Relaxed structures: Cu2In3Sn

Hydrostatic pressure was applied to Cu2In3Sn. The atoms and the lattice relaxed at each pressure.

Cu2In3Sn (Amm2), unstable to distortion according to a learned potential, relaxed in PBEsol (VASP):
{"group": "Amm2", "cell": {"a": 4.4, "b": 3.245, "c": 17.062}, "sites": [["Cu", "2a", 0, 0, 0.9723], ["Cu", "2b", 0.5, 0, 0.8628], ["In", "2a", 0, 0, 0.3401], ["In", "2b", 0.5, 0, 0.2182], ["In", "2b", 0.5, 0, 0.492], ["Sn", "2a", 0, 0, 0.6146]]}

Cu2In3Sn (Amm2), at 1.5 GPa, relaxed in PBEsol (VASP):
{"group": "Amm2", "cell": {"a": 4.384, "b": 3.22, "c": 16.87}, "sites": [["Cu", "2a", 0, 0, 0.9726], ["Cu", "2b", 0.5, 0, 0.862], ["In", "2a", 0, 0, 0.3395], ["In", "2b", 0.5, 0, 0.2175], ["In", "2b", 0.5, 0, 0.4926], ["Sn", "2a", 0, 0, 0.6158]]}

Cu2In3Sn (Amm2), at 3 GPa, relaxed in r2SCAN (VASP) (doubtful):
{"group": "Amm2", "cell": {"a": 4.373, "b": 3.22, "c": 16.983}, "sites": [["Cu", "2a", 0, 0, 0.9734], ["Cu", "2b", 0.5, 0, 0.8616], ["In", "2a", 0, 0, 0.3405], ["In", "2b", 0.5, 0, 0.2182], ["In", "2b", 0.5, 0, 0.4917], ["Sn", "2a", 0, 0, 0.6146]]}

Cu2In3Sn (Amm2), at 3 GPa, relaxed in PBEsol (VASP):
{"group": "Amm2", "cell": {"a": 4.367, "b": 3.199, "c": 16.705}, "sites": [["Cu", "2a", 0, 0, 0.9729], ["Cu", "2b", 0.5, 0, 0.8615], ["In", "2a", 0, 0, 0.3389], ["In", "2b", 0.5, 0, 0.2169], ["In", "2b", 0.5, 0, 0.493], ["Sn", "2a", 0, 0, 0.6167]]}

Cu2In3Sn (Amm2), at 4.5 GPa, relaxed in r2SCAN (VASP):
{"group": "Amm2", "cell": {"a": 4.355, "b": 3.2, "c": 16.839}, "sites": [["Cu", "2a", 0, 0, 0.9735], ["Cu", "2b", 0.5, 0, 0.8611], ["In", "2a", 0, 0, 0.34], ["In", "2b", 0.5, 0, 0.2177], ["In", "2b", 0.5, 0, 0.4921], ["Sn", "2a", 0, 0, 0.6155]]}

Cu2In3Sn (Amm2), at 4.5 GPa, relaxed in PBEsol (VASP):
{"group": "Amm2", "cell": {"a": 4.352, "b": 3.18, "c": 16.562}, "sites": [["Cu", "2a", 0, 0, 0.9732], ["Cu", "2b", 0.5, 0, 0.861], ["In", "2a", 0, 0, 0.3385], ["In", "2b", 0.5, 0, 0.2164], ["In", "2b", 0.5, 0, 0.4934], ["Sn", "2a", 0, 0, 0.6175]]}
